Relaxed structures: CrTiTaC3

In CrTiTaC3, one Cr atom in 4 (site 2 of 2) was replaced by Mn or Fe. All runs used one cell of 24 atoms, in which the atoms and the lattice relaxed.

Mn substituting for Cr (site 2 of 2) in CrTiTaC3 (Cm), 1 in 4, spin-polarized, relaxed in PBEsol (doubtful: the cells may differ in a second way, such as a distortion that only some of them made, so their differences needn't come from the stated change):
24
Lattice="-3.0537 5.2894 0 -3.0522 -5.2886 -0.0015 1.5286 -2.6437 7.2093" pbc="T T T"
C -3.045 -3.521 1.173
C -4.573 -0.877 1.169
C -1.531 -0.887 1.174
C -3.061 1.763 1.174
Ta -1.53 0.879 2.433
Ta -1.523 -4.413 2.495
Ta -3.056 -1.758 2.495
Ta 0.004 -1.761 2.514
C -3.042 -5.294 3.737
C -4.578 -2.633 3.736
C -3.062 -0.005 3.735
C -1.528 -2.645 3.812
Cr -3.214 -3.619 4.782
Cr -1.53 -0.696 4.795
Cr -2.895 1.668 4.795
Mn -1.519 -6.167 4.862
C -1.522 -4.412 5.886
C -3.055 -1.757 5.886
C 0.008 -1.759 5.886
C -1.525 0.883 6.003
Ti -1.526 -2.644 7.015
Ti -3.048 -5.283 7.11
Ti -4.572 -2.643 7.11
Ti -3.049 0.003 7.131
